Relaxed structures: Hf3TaTi2N6

Biaxial strain was applied to Hf3TaTi2N6 in the (001) plane. Positive strain is tensile. Indices refer to the conventional cell of the ordered crystal (C2/m). On the tetragonal axes of the simpler crystal in which Ti and Ta aren't told apart, (001) is of the type {111}. The atoms and the rest of the lattice relaxed, so that the only stress is the imposed one.

Hf3TaTi2N6 (C2/m), -1.5% biaxial strain in the (001) plane, relaxed in r2SCAN (VASP):
{"group": "C2/m", "cell": {"a": 9.723, "b": 4.356, "c": 6.309, "beta": 108.4}, "sites": [["Hf", "2c", 0, 0, 0.5], ["Hf", "4i", 0.1672, 0.5, 0.8326], ["N", "2b", 0, 0.5, 0], ["N", "2d", 0, 0.5, 0.5], ["N", "4i", 0.1666, 0, 0.3341], ["N", "4i", 0.1692, 0, 0.8303], ["Ta", "2a", 0, 0, 0], ["Ti", "4i", 0.1695, 0.5, 0.3415]]}

Hf3TaTi2N6 (C2/m), -1.5% biaxial strain in the (001) plane, relaxed in PBEsol (VASP):
{"group": "C2/m", "cell": {"a": 9.665, "b": 4.332, "c": 6.272, "beta": 108.42}, "sites": [["Hf", "2c", 0, 0, 0.5], ["Hf", "4i", 0.167, 0.5, 0.8321], ["N", "2b", 0, 0.5, 0], ["N", "2d", 0, 0.5, 0.5], ["N", "4i", 0.1669, 0, 0.3346], ["N", "4i", 0.169, 0, 0.8307], ["Ta", "2a", 0, 0, 0], ["Ti", "4i", 0.1694, 0.5, 0.3405]]}

Hf3TaTi2N6 (C2/m), -3% biaxial strain in the (001) plane, relaxed in r2SCAN (VASP):
{"group": "C2/m", "cell": {"a": 9.576, "b": 4.29, "c": 6.387, "beta": 108.45}, "sites": [["Hf", "2c", 0, 0, 0.5], ["Hf", "4i", 0.1681, 0.5, 0.8333], ["N", "2b", 0, 0.5, 0], ["N", "2d", 0, 0.5, 0.5], ["N", "4i", 0.1663, 0, 0.3341], ["N", "4i", 0.1697, 0, 0.8285], ["Ta", "2a", 0, 0, 0], ["Ti", "4i", 0.1692, 0.5, 0.3443]]}

Hf3TaTi2N6 (C2/m), -3% biaxial strain in the (001) plane, relaxed in PBEsol (VASP):
{"group": "C2/m", "cell": {"a": 9.518, "b": 4.266, "c": 6.347, "beta": 108.49}, "sites": [["Hf", "2c", 0, 0, 0.5], ["Hf", "4i", 0.1674, 0.5, 0.8325], ["N", "2b", 0, 0.5, 0], ["N", "2d", 0, 0.5, 0.5], ["N", "4i", 0.1666, 0, 0.3344], ["N", "4i", 0.1696, 0, 0.8294], ["Ta", "2a", 0, 0, 0], ["Ti", "4i", 0.1691, 0.5, 0.3431]]}

Hf3TaTi2N6 (C2/m), -4.5% biaxial strain in the (001) plane, relaxed in r2SCAN (VASP):
{"group": "C2/m", "cell": {"a": 9.428, "b": 4.224, "c": 6.475, "beta": 108.51}, "sites": [["Hf", "2c", 0, 0, 0.5], ["Hf", "4i", 0.1691, 0.5, 0.8349], ["N", "2b", 0, 0.5, 0], ["N", "2d", 0, 0.5, 0.5], ["N", "4i", 0.1659, 0, 0.3339], ["N", "4i", 0.17, 0, 0.8261], ["Ta", "2a", 0, 0, 0], ["Ti", "4i", 0.1688, 0.5, 0.3474]]}

Hf3TaTi2N6 (C2/m), -4.5% biaxial strain in the (001) plane, relaxed in PBEsol (VASP):
{"group": "C2/m", "cell": {"a": 9.372, "b": 4.2, "c": 6.431, "beta": 108.58}, "sites": [["Hf", "2c", 0, 0, 0.5], ["Hf", "4i", 0.1681, 0.5, 0.8334], ["N", "2b", 0, 0.5, 0], ["N", "2d", 0, 0.5, 0.5], ["N", "4i", 0.1662, 0, 0.3341], ["N", "4i", 0.17, 0, 0.8276], ["Ta", "2a", 0, 0, 0], ["Ti", "4i", 0.1687, 0.5, 0.3456]]}

Hf3TaTi2N6 (C2/m), -4.5% biaxial strain in the (001) plane, other dimensions held, relaxed in r2SCAN (VASP):
{"group": "C2/m", "cell": {"a": 9.427, "b": 4.224, "c": 6.217, "beta": 107.63}, "sites": [["Hf", "2c", 0, 0, 0.5], ["Hf", "4i", 0.1677, 0.5, 0.8328], ["N", "2b", 0, 0.5, 0], ["N", "2d", 0, 0.5, 0.5], ["N", "4i", 0.1675, 0, 0.3362], ["N", "4i", 0.1701, 0, 0.8288], ["Ta", "2a", 0, 0, 0], ["Ti", "4i", 0.1678, 0.5, 0.3398]]}

Hf3TaTi2N6 (C2/m), -4.5% biaxial strain in the (001) plane, other dimensions held, relaxed in PBEsol (VASP):
{"group": "C2/m", "cell": {"a": 9.371, "b": 4.2, "c": 6.18, "beta": 107.62}, "sites": [["Hf", "2c", 0, 0, 0.5], ["Hf", "4i", 0.1673, 0.5, 0.8322], ["N", "2b", 0, 0.5, 0], ["N", "2d", 0, 0.5, 0.5], ["N", "4i", 0.1676, 0, 0.3362], ["N", "4i", 0.1702, 0, 0.8294], ["Ta", "2a", 0, 0, 0], ["Ti", "4i", 0.168, 0.5, 0.3395]]}
